Relaxed structures: V4GaS8

Films of V4GaS8 with (001) faces were cut to different thicknesses. Each has the bulk's composition, and bare surfaces. The in-plane lattice was held at the bulk's, and all atoms relaxed.

V4GaS8 (F-43m), spin-polarized, relaxed in PBEsol (VASP):
{"group": "F-43m", "cell": {"a": 9.545}, "sites": [["Ga", "4a", 0, 0, 0], ["S", "16e", 0.1306, 0.1306, 0.6306], ["S", "16e", 0.1371, 0.1371, 0.1371], ["V", "16e", 0.1056, 0.1056, 0.3944]]}

The (001) surface of V4GaS8 (F-43m), 4.8 Å film, spin-polarized, relaxed in PBEsol (VASP):
13
Lattice="6.7496 0 0 0 6.7496 0 0 0 15.64" pbc="T T F"
S 1.656 0 6.423
S 5.093 0 6.423
S 1.461 3.375 6.525
S 5.289 3.375 6.525
V 0 1.502 6.983
V 0 5.247 6.983
Ga 3.375 3.375 7.82
V 1.502 0 8.657
V 5.247 0 8.657
S 3.375 1.461 9.115
S 3.375 5.289 9.115
S 0 1.656 9.217
S 0 5.093 9.217

The (001) surface of V4GaS8 (F-43m), 9.6 Å film, spin-polarized, relaxed in PBEsol (VASP):
26
Lattice="6.7496 0 0 0 6.7496 0 0 0 20.4316" pbc="T T F"
S 1.444 3.375 6.479
S 5.305 3.375 6.479
S 1.667 0 6.561
S 5.083 0 6.561
V 0 1.489 7.038
V 0 5.26 7.038
Ga 3.375 3.375 7.701
V 1.457 0 8.86
V 5.293 0 8.86
S 3.375 1.532 9.102
S 3.375 5.217 9.102
S 0 1.726 9.22
S 0 5.024 9.22
S 1.649 3.375 11.212
S 5.101 3.375 11.212
S 1.842 0 11.33
S 4.907 0 11.33
V 3.375 1.918 11.571
V 3.375 4.832 11.571
Ga 0 0 12.731
V 1.885 3.375 13.394
V 4.864 3.375 13.394
S 3.375 1.708 13.871
S 3.375 5.042 13.871
S 0 1.931 13.953
S 0 4.819 13.953

The (001) surface of V4GaS8 (F-43m), 14.4 Å film, spin-polarized, relaxed in PBEsol (VASP):
39
Lattice="6.7496 0 0 0 6.7496 0 0 0 25.2233" pbc="T T F"
S 1.443 3.375 6.479
S 5.307 3.375 6.479
S 1.665 0 6.561
S 5.085 0 6.561
V 0 1.49 7.042
V 0 5.26 7.042
Ga 3.375 3.375 7.699
V 1.457 0 8.86
V 5.293 0 8.86
S 3.375 1.547 9.112
S 3.375 5.203 9.112
S 0 1.727 9.227
S 0 5.022 9.227
S 1.862 0 11.307
S 4.888 0 11.307
S 1.609 3.375 11.376
S 5.14 3.375 11.376
V 3.375 1.948 11.593
V 3.375 4.802 11.593
Ga 0 0 12.612
V 1.948 3.375 13.63
V 4.802 3.375 13.63
S 3.375 1.609 13.847
S 3.375 5.14 13.847
S 0 1.862 13.916
S 0 4.888 13.916
S 1.727 0 15.997
S 5.022 0 15.997
S 1.547 3.375 16.111
S 5.203 3.375 16.111
V 0 1.457 16.364
V 0 5.293 16.364
Ga 3.375 3.375 17.524
V 1.49 0 18.182
V 5.26 0 18.182
S 3.375 1.443 18.745
S 0 1.665 18.662
S 0 5.085 18.662
S 3.375 5.307 18.745
